Relaxed structures: In6GaP4As3

One point defect at a time was put into In6GaP4As3: As vacancy (site 1 of 3); H interstitial; Li interstitial. The perfect cell has 28 atoms. Its lattice was held, and the atoms relaxed.

In6GaP4As3 (Cm), relaxed in r2SCAN:
{"group": "Cm", "cell": {"a": 29.97, "b": 4.186, "c": 5.924, "beta": 101.31}, "sites": [["As", "2a", 0.0688, 0, 0.8263], ["As", "2a", 0.2155, 0, 0.971], ["As", "2a", 0.3632, 0, 0.1195], ["Ga", "2a", 0.431, 0, 0.4318], ["In", "2a", 0.0689, 0.5, 0.5619], ["In", "2a", 0.1422, 0, 0.1507], ["In", "2a", 0.2144, 0.5, 0.7073], ["In", "2a", 0.2891, 0, 0.2959], ["In", "2a", 0.3601, 0.5, 0.8484], ["In", "2a", 0.4943, 0.5, 0.9995], ["P", "2a", 0.1417, 0.5, 0.3966], ["P", "2a", 0.2871, 0.5, 0.5413], ["P", "2a", 0.4289, 0.5, 0.6471], ["P", "2a", 0.4953, 0, 0.2529]]}

In6GaP4As3 (started in Cm), relaxed in PBEsol (doubtful: it relaxed to a cell whose proportions differ from the given one's by over 8%):
28
Lattice="-1.1634 4.1708 5.7822 1.1634 4.1708 -5.7822 -14.921 2.0854 -0.0176" pbc="T T T"
In -9.758 6.256 -4.917
As -1.087 4.171 -4.779
In -5.573 6.256 -4.094
P -12.042 6.256 -3.758
In -1.402 6.256 -3.249
P -7.935 6.256 -3.138
Ga -12.363 4.171 -2.52
P -3.767 6.256 -2.296
In -8.284 4.171 -1.722
P -14.488 4.17 -1.479
P -14.488 8.341 -1.479
In -4.066 4.171 -0.876
As -10.703 4.171 -0.704
As -10.703 8.342 -0.704
In -14.746 2.085 -0.017
In -14.746 6.256 -0.017
As -6.465 4.171 0.16
As -6.465 8.342 0.16
In -10.921 6.256 0.865
As -2.251 4.171 1.003
In -6.736 6.256 1.688
P -13.206 6.256 2.025
In -2.566 6.256 2.534
P -9.098 6.256 2.644
Ga -13.526 4.171 3.262
P -4.93 6.256 3.486
In -9.447 4.171 4.06
In -5.23 4.171 4.906

A neutral As vacancy (site 1 of 3) in In6GaP4As3 (Cm), 28-atom cell, relaxed in r2SCAN:
27
Lattice="-1.1684 4.1865 5.8076 1.1684 4.1865 -5.8076 -14.9849 2.0932 -0.0177" pbc="T T T"
In -9.549 6.069 -5.14
As -1.09 4.171 -4.796
In -5.657 6.328 -4.009
P -11.944 6.205 -3.884
In -1.401 6.277 -3.26
P -8.054 6.393 -3.041
Ga -12.361 4.168 -2.525
P -3.774 6.294 -2.25
In -8.316 4.203 -1.751
P -14.52 4.171 -1.518
P -14.433 8.351 -1.516
In -8.711 8.426 -1.428
In -4.108 4.183 -0.837
In -4.181 8.376 -0.81
As -10.73 4.195 -0.685
In -14.769 6.252 -0.034
As -6.517 4.196 0.202
As -6.617 8.384 0.266
In -10.756 6.514 0.673
As -2.225 4.186 1.008
In -6.832 6.253 1.791
P -13.114 6.31 1.949
In -2.596 6.266 2.559
P -9.218 6.216 2.747
Ga -13.692 4.163 2.883
P -4.965 6.266 3.551
In -15.96 6.27 5.762

A neutral As vacancy (site 1 of 3) in In6GaP4As3 (Cm), 28-atom cell, relaxed in PBEsol (doubtful: it relaxed to a cell whose proportions differ from the given one's by over 8%):
27
Lattice="-1.1634 4.1708 5.7822 1.1634 4.1708 -5.7822 -14.921 2.0854 -0.0176" pbc="T T T"
In -9.551 6.044 -5.084
As -1.103 4.16 -4.779
In -5.619 6.283 -4.007
P -11.903 6.188 -3.855
In -1.368 6.257 -3.235
P -8.008 6.341 -3.04
Ga -12.305 4.163 -2.519
P -3.748 6.266 -2.249
In -8.281 4.169 -1.741
P -14.457 4.164 -1.505
P -14.343 8.338 -1.502
In -8.758 8.349 -1.468
In -4.082 4.168 -0.836
In -4.189 8.338 -0.818
As -10.684 4.179 -0.668
In -14.737 2.086 -0.036
In -14.693 6.244 -0.034
As -6.485 4.174 0.2
As -6.639 8.342 0.22
In -10.704 6.507 0.679
As -2.205 4.175 1.005
In -6.804 6.233 1.775
P -13.035 6.318 1.934
In -2.583 6.247 2.553
P -9.183 6.175 2.736
Ga -13.545 4.171 2.928
P -4.949 6.242 3.531

A neutral H interstitial in In6GaP4As3 (Cm), 28-atom cell, relaxed in r2SCAN:
29
Lattice="-1.1684 4.1865 5.8076 1.1684 4.1865 -5.8076 -14.9849 2.0932 -0.0177" pbc="T T T"
In -9.801 6.223 -4.897
As -1.116 4.115 -4.776
In -5.608 6.223 -4.095
P -12.105 6.137 -3.761
In -1.453 6.215 -3.27
P -7.974 6.215 -3.124
Ga -12.424 4.206 -2.442
Ga -12.472 7.994 -2.372
P -3.809 6.223 -2.284
In -8.333 4.145 -1.669
In -8.291 8.327 -1.734
P -14.626 8.328 -1.482
P -14.554 4.146 -1.415
In -4.096 8.317 -0.861
In -4.114 4.146 -0.842
As -10.704 8.359 -0.712
As -10.761 4.157 -0.633
In -14.91 6.281 -0.026
In -14.844 10.4 0.019
As -6.509 4.148 0.212
As -6.496 8.324 0.181
In -10.842 6.311 0.871
As -2.31 4.143 1.057
In -6.738 6.249 1.735
P -13.193 6.669 1.822
H -13.385 5.293 2.491
In -2.574 6.232 2.603
P -9.097 6.254 2.711
P -4.945 6.238 3.552

A neutral H interstitial in In6GaP4As3 (Cm), 28-atom cell, relaxed in PBEsol (doubtful: it relaxed to a cell whose proportions differ from the given one's by over 8%):
29
Lattice="-1.1634 4.1708 5.7822 1.1634 4.1708 -5.7822 -14.921 2.0854 -0.0176" pbc="T T T"
In -9.755 6.201 -4.871
As -1.113 4.096 -4.755
In -5.584 6.198 -4.076
P -12.052 6.121 -3.752
In -1.457 6.19 -3.258
P -7.938 6.189 -3.109
Ga -12.375 4.196 -2.436
P -3.797 6.197 -2.273
Ga -12.43 7.96 -2.349
In -8.298 4.127 -1.664
In -8.254 8.293 -1.731
P -14.579 8.298 -1.474
P -14.496 4.127 -1.412
In -4.081 8.284 -0.86
In -4.097 4.128 -0.84
As -10.657 8.331 -0.707
As -10.714 4.138 -0.633
In -14.846 6.25 -0.032
In -14.783 10.362 0.017
As -6.483 4.131 0.212
As -6.47 8.29 0.18
In -10.78 6.283 0.865
As -2.3 4.126 1.052
In -6.703 6.224 1.731
P -13.126 6.653 1.795
H -13.323 5.306 2.505
In -2.565 6.206 2.592
P -9.05 6.229 2.702
P -4.922 6.213 3.539

A neutral Li interstitial in In6GaP4As3 (Cm), 28-atom cell, relaxed in r2SCAN:
29
Lattice="-1.1684 4.1865 5.8076 1.1684 4.1865 -5.8076 -14.9849 2.0932 -0.0177" pbc="T T T"
In -9.885 6.275 -5.001
As -1.123 4.187 -4.867
In -5.732 6.251 -4.185
P -12.157 6.277 -3.821
In -1.395 6.254 -3.309
P -8.064 6.282 -3.205
Ga -12.455 4.19 -2.602
P -3.834 6.321 -2.41
In -8.43 4.188 -1.799
P -14.574 4.183 -1.528
P -14.578 8.375 -1.531
In -4.128 4.189 -1.026
As -10.825 4.187 -0.751
As -10.83 8.372 -0.762
In -14.824 6.28 -0.076
As -6.549 4.186 0.076
As -6.585 8.372 0.083
In -11.062 6.285 0.809
As -2.316 4.188 0.921
In -6.905 6.308 1.625
Li -4.716 4.189 1.935
P -13.336 6.278 1.992
In -2.563 6.309 2.503
P -9.24 6.277 2.603
Ga -13.628 4.18 3.202
P -5.004 6.24 3.399
In -9.594 4.185 4.017
In -5.331 4.187 4.946
In -16.004 6.278 5.74

A neutral Li interstitial in In6GaP4As3 (Cm), 28-atom cell, relaxed in PBEsol (doubtful: it relaxed to a cell whose proportions differ from the given one's by over 8%):
29
Lattice="-1.1634 4.1708 5.7822 1.1634 4.1708 -5.7822 -14.921 2.0854 -0.0176" pbc="T T T"
In -9.839 6.252 -4.978
As -1.113 4.171 -4.845
In -5.701 6.229 -4.163
P -12.102 6.253 -3.805
In -1.397 6.232 -3.294
P -8.027 6.26 -3.191
Ga -12.407 4.174 -2.6
P -3.818 6.293 -2.393
In -8.4 4.172 -1.798
P -14.515 4.166 -1.523
P -14.519 8.345 -1.526
In -4.112 4.173 -1.01
As -10.79 8.341 -0.76
As -10.785 4.171 -0.749
In -14.75 6.257 -0.082
As -6.529 4.171 0.072
As -6.558 8.34 0.082
In -11.01 6.262 0.806
As -2.294 4.173 0.918
In -6.87 6.283 1.622
Li -4.696 4.173 1.931
P -13.276 6.254 1.982
In -2.559 6.284 2.493
P -9.197 6.252 2.593
Ga -13.575 4.164 3.179
P -4.984 6.221 3.391
In -9.556 4.17 4
In -5.307 4.171 4.923
In -15.93 6.254 5.712
